BaSrRu2O6 (Pmma)

This crystal was built from BaSrRu2O6 (Imm2; itself made from SrRuO3 by substitution) by rearranging the Sr and Ba atoms into a pattern of space group Pmma.

Structure relaxed by PBEsol in the program Quantum ESPRESSO. Relaxed separately: the machine-learned potential MACE-MPA-0.

Computing times, on virtual CPUs of a shared server
Method | k-points | One run
PBEsol (Quantum ESPRESSO) | 5×5×4 | 3.5 min on 8 CPUs
r2SCAN (VASP) | 5×5×4 | not given
MACE-MPA-0 | n/a | under 1 s on 1 CPU
One run is the wall time to compute the 20-atom cell from scratch, at fixed geometry with those k-points, plus any analysis of its bands, orbitals and charges, which differs between methods.

The density of states is a broadened average over interpolated bands, and can be 20% or more from the value at the Fermi level itself. The orbitals' densities at the program's own Fermi level add up to more than the PBEsol density of states. Two such values in three are over 10% too low, and some by half.

Method | Formation energy (eV/atom) | Volume per atom (Å³) | Density of states within 0.4 eV of E_F (states/eV per atom)
PBEsol | −1.849 | 12.23 | 0.83
MACE-MPA-0 | −1.882 | 12.99 | n/a

It has no band gap in PBEsol, and the states at the Fermi level are mainly Ru d and O p.

At 0 K, MACE-MPA-0 finds it unstable, with imaginary vibration at the zone centre (down to 48i cm⁻¹). In PBEsol another ordering, of space group Pmma, lies 18 meV/atom lower.

The crystal is orthorhombic (Pmma). Its primitive cell in POSCAR format:
BaSrRu2O6
1.0
0 0 5.5548
0 -5.5934 0
7.8757 0 0
O Sr Ba Ru
12 2 2 4
Direct
0.2515 0.2519 0.2709
0.7633 0.763 0.7709
0.0074 0.4507 0
0.5074 0.9816 0.5
0.2515 0.763 0.2291
0.7633 0.2519 0.7291
0.2515 0.763 0.7709
0.7633 0.2519 0.2709
0.0074 0.5643 0.5
0.5074 0.0334 0
0.2515 0.2519 0.7291
0.7633 0.763 0.2291
0.0074 0.0041 0
0.0074 0.0109 0.5
0.5074 0.5095 0.5
0.5074 0.5055 0
0.5074 0.0075 0.25
0.0074 0.5075 0.75
0.0074 0.5075 0.25
0.5074 0.0075 0.75